Relaxed structures: ScNiAl2

Films of ScNiAl2 with (001) faces were cut to different thicknesses. Each has the bulk's composition, and bare surfaces. The in-plane lattice was held at the bulk's, and all atoms relaxed.

ScNiAl2 (Cmcm), relaxed in r2SCAN+rVV10:
{"group": "Cmcm", "cell": {"a": 3.982, "b": 9.478, "c": 6.641}, "sites": [["Al", "8f", 0, 0.3522, 0.5512], ["Ni", "4c", 0, 0.2101, 0.25], ["Sc", "4c", 0, 0.0664, 0.75]]}

The (001) surface of ScNiAl2 (Cmcm), 6.6 Å film, relaxed in r2SCAN:
8
Lattice="3.9888 0 0 -1.9944 4.7517 0 0 0 18.9633" pbc="T T F"
Al 0 3.304 6.58
Ni 1.994 2.677 7.696
Sc 0 0.562 7.779
Al 0 3.333 9.19
Al 1.994 1.418 9.773
Sc 1.994 4.19 11.185
Ni 0 2.075 11.268
Al 1.994 1.448 12.383

The (001) surface of ScNiAl2 (Cmcm), 6.6 Å film, relaxed in PBEsol:
8
Lattice="3.9737 0 0 -1.9868 4.7237 0 0 0 18.9633" pbc="T T F"
Al 0 3.328 6.577
Ni 1.987 2.663 7.707
Sc 0 0.573 7.778
Al 0 3.329 9.193
Al 1.987 1.394 9.771
Sc 1.987 4.15 11.185
Ni 0 2.061 11.257
Al 1.987 1.395 12.387

The (001) surface of ScNiAl2 (Cmcm), 6.6 Å film, relaxed in r2SCAN+rVV10:
8
Lattice="3.9828 0 0 -1.9914 4.7391 0 0 0 18.9633" pbc="T T F"
Al 0 3.304 6.579
Ni 1.991 2.669 7.7
Sc 0 0.566 7.782
Al 0 3.327 9.188
Al 1.991 1.412 9.775
Sc 1.991 4.173 11.181
Ni 0 2.07 11.264
Al 1.991 1.436 12.385

The (001) surface of ScNiAl2 (Cmcm), 10.0 Å film, relaxed in r2SCAN:
12
Lattice="3.9888 0 0 -1.9944 4.7517 0 0 0 22.2814" pbc="T T F"
Al 0 3.365 6.577
Ni 1.994 2.735 7.717
Sc 0 0.63 7.845
Al 0 3.341 9.16
Al 1.994 1.417 9.798
Ni 0 1.997 11.141
Sc 1.994 4.14 11.141
Al 1.994 1.417 12.483
Al 0 3.341 13.122
Sc 0 0.63 14.437
Ni 1.994 2.735 14.565
Al 0 3.365 15.704

The (001) surface of ScNiAl2 (Cmcm), 10.0 Å film, relaxed in PBEsol:
12
Lattice="3.9737 0 0 -1.9868 4.7237 0 0 0 22.2814" pbc="T T F"
Al 0 3.418 6.588
Ni 1.987 2.703 7.733
Sc 0 0.641 7.838
Al 0 3.318 9.173
Al 1.987 1.367 9.8
Ni 0 1.959 11.141
Sc 1.987 4.088 11.141
Al 1.987 1.367 12.481
Al 0 3.318 13.109
Sc 0 0.641 14.444
Ni 1.987 2.703 14.548
Al 0 3.418 15.694

The (001) surface of ScNiAl2 (Cmcm), 10.0 Å film, relaxed in r2SCAN+rVV10:
12
Lattice="3.9828 0 0 -1.9914 4.7391 0 0 0 22.2814" pbc="T T F"
Al 0 3.369 6.579
Ni 1.991 2.725 7.722
Sc 0 0.631 7.847
Al 0 3.332 9.162
Al 1.991 1.406 9.801
Ni 0 1.988 11.141
Sc 1.991 4.123 11.141
Al 1.991 1.406 12.481
Al 0 3.332 13.119
Sc 0 0.631 14.435
Ni 1.991 2.725 14.559
Al 0 3.369 15.702

The (001) surface of ScNiAl2 (Cmcm), 13.3 Å film, relaxed in r2SCAN:
16
Lattice="3.9888 0 0 -1.9944 4.7517 0 0 0 25.5994" pbc="T T F"
Al 0 3.367 6.577
Ni 1.994 2.742 7.707
Sc 0 0.628 7.843
Al 0 3.344 9.165
Al 1.994 1.419 9.795
Ni 0 1.993 11.13
Sc 1.994 4.131 11.172
Al 1.994 1.414 12.453
Al 0 3.338 13.146
Sc 0 0.62 14.427
Ni 1.994 2.758 14.469
Al 0 3.332 15.805
Al 1.994 1.408 16.434
Sc 1.994 4.123 17.756
Ni 0 2.01 17.893
Al 1.994 1.384 19.023

The (001) surface of ScNiAl2 (Cmcm), 13.3 Å film, relaxed in PBEsol:
16
Lattice="3.9737 0 0 -1.9868 4.7237 0 0 0 25.5994" pbc="T T F"
Al 0 3.456 6.592
Ni 1.987 2.742 7.727
Sc 0 0.673 7.841
Al 0 3.352 9.183
Al 1.987 1.4 9.8
Ni 0 1.984 11.134
Sc 1.987 4.105 11.178
Al 1.987 1.391 12.458
Al 0 3.333 13.141
Sc 0 0.618 14.422
Ni 1.987 2.74 14.466
Al 0 3.324 15.799
Al 1.987 1.372 16.417
Sc 1.987 4.051 17.758
Ni 0 1.982 17.872
Al 1.987 1.268 19.007

The (001) surface of ScNiAl2 (Cmcm), 13.3 Å film, relaxed in r2SCAN+rVV10:
16
Lattice="3.9828 0 0 -1.9914 4.7391 0 0 0 25.5994" pbc="T T F"
Al 0 3.376 6.582
Ni 1.991 2.735 7.716
Sc 0 0.634 7.848
Al 0 3.34 9.171
Al 1.991 1.413 9.8
Ni 0 1.988 11.133
Sc 1.991 4.119 11.175
Al 1.991 1.407 12.454
Al 0 3.332 13.145
Sc 0 0.62 14.425
Ni 1.991 2.751 14.466
Al 0 3.326 15.799
Al 1.991 1.399 16.429
Sc 1.991 4.105 17.751
Ni 0 2.004 17.883
Al 1.991 1.364 19.017

The (001) surface of ScNiAl2 (Cmcm), 16.6 Å film, relaxed in r2SCAN:
20
Lattice="3.9888 0 0 -1.9944 4.7517 0 0 0 28.9175" pbc="T T F"
Al 0 3.376 6.576
Ni 1.994 2.745 7.705
Sc 0 0.632 7.839
Al 0 3.344 9.164
Al 1.994 1.419 9.797
Ni 0 1.989 11.124
Sc 1.994 4.13 11.171
Al 1.994 1.404 12.461
Al 0 3.332 13.143
Sc 0 0.624 14.459
Ni 1.994 2.756 14.459
Al 0 3.332 15.775
Al 1.994 1.404 16.457
Sc 1.994 4.13 17.747
Ni 0 1.989 17.793
Al 1.994 1.419 19.121
Al 0 3.344 19.753
Sc 0 0.632 21.078
Ni 1.994 2.745 21.212
Al 0 3.376 22.341

The (001) surface of ScNiAl2 (Cmcm), 16.6 Å film, relaxed in PBEsol:
20
Lattice="3.9737 0 0 -1.9868 4.7237 0 0 0 28.9175" pbc="T T F"
Al 0 3.442 6.595
Ni 1.987 2.723 7.729
Sc 0 0.657 7.841
Al 0 3.331 9.184
Al 1.987 1.378 9.806
Ni 0 1.961 11.132
Sc 1.987 4.085 11.177
Al 1.987 1.365 12.469
Al 0 3.31 13.141
Sc 0 0.608 14.459
Ni 1.987 2.722 14.459
Al 0 3.31 15.777
Al 1.987 1.365 16.448
Sc 1.987 4.085 17.74
Ni 0 1.961 17.785
Al 1.987 1.378 19.112
Al 0 3.331 19.734
Sc 0 0.657 21.076
Ni 1.987 2.723 21.189
Al 0 3.442 22.323

The (001) surface of ScNiAl2 (Cmcm), 16.6 Å film, relaxed in r2SCAN+rVV10:
20
Lattice="3.9828 0 0 -1.9914 4.7391 0 0 0 28.9175" pbc="T T F"
Al 0 3.379 6.584
Ni 1.991 2.735 7.718
Sc 0 0.635 7.848
Al 0 3.337 9.172
Al 1.991 1.409 9.805
Ni 0 1.982 11.13
Sc 1.991 4.115 11.175
Al 1.991 1.396 12.465
Al 0 3.324 13.144
Sc 0 0.622 14.459
Ni 1.991 2.748 14.459
Al 0 3.324 15.773
Al 1.991 1.396 16.453
Sc 1.991 4.115 17.742
Ni 0 1.982 17.787
Al 1.991 1.409 19.112
Al 0 3.337 19.745
Sc 0 0.635 21.07
Ni 1.991 2.735 21.2
Al 0 3.379 22.333
